Computed properties of CsSnSb (R3m)

This crystal was built from RbSnSb (R3m) by replacing Rb by Cs.

VASP relaxed the cell in r2SCAN, with PBE PAW potentials (Sn_d, Sb, Cs_sv), a 450 eV cutoff, Gaussian smearing of 0.02 eV. That geometry also served for the hybrid HSE06 (VASP).

Computing times, on virtual CPUs of a shared Intel Xeon server
Method | k-points | One run
r2SCAN (VASP) | 7×7×7 | not given
SCAN (GPAW) | 7×7×7 | 6.6 min on 2 CPUs
mBEEF (VASP) | 7×7×7 | not given
HSE06 (VASP) | 4×4×4 | not given
HSE12s (VASP) | 4×4×4 | not given
One run is the wall time to compute the 3-atom cell from scratch, at fixed geometry with those k-points, plus any analysis of its bands, orbitals and charges, which differs between methods.

Spin-orbit coupling is left out of the gap, though the crystal holds Sb. A mobility here is the drift mobility that phonons alone allow, with no impurities, defects or alloy disorder; a Hall mobility can be 0.6 to 2 times that. It is from the Boltzmann equation at the r2SCAN geometry, with bands fitted to a separate HSE06 run and spin–orbit coupling added. The phonons and couplings are PBEsol's, as the program for them takes no meta-GGA. The phonons are adjusted to match the speeds of sound and zone-centre vibrations of r2SCAN (VASP), and PBEsol's permittivity is lowered by a rule tuned to measured ones. In tests with r2SCAN the mobility was 0.7 to 1.2 times the highest measured one for the purest crystals (Si, Ge, GaAs and InP). Across 33 crystals this ratio was typically 1.3, as it was with PBEsol, and between 0.8 and 5 in four cases out of five. A change of under about 10% can be numerical.

data_CsSnSb
_symmetry_space_group_name_H-M 'R3m'
_symmetry_Int_Tables_number 160
_cell_length_a 4.474
_cell_length_b 4.474
_cell_length_c 21.861
_cell_angle_alpha 90
_cell_angle_beta 90
_cell_angle_gamma 120
loop_
_atom_site_label
_atom_site_fract_x
_atom_site_fract_y
_atom_site_fract_z
Cs1 0 0 0.9997
Sn1 0 0 0.197
Sb1 0 0 0.7996

Band gap (eV): r2SCAN gives 0.47, HSE06 gives 0.61
Formation energy (eV/atom): r2SCAN gives −0.432
Volume per atom (Å³): r2SCAN gives 42.10
Electron mobility at 300 K (mean over directions), in cm²/(V s): r2SCAN gives 2084

In r2SCAN the valence edge is mainly Sb p and Sn p. Local-orbital vdW-DF2 in the program SIESTA disagrees on the volume per atom, giving 46.61 Å³. LDA in the program GPAW disagrees on the volume per atom, giving 38.64 Å³.

At 0 K, r2SCAN finds no imaginary vibration at the zone centre.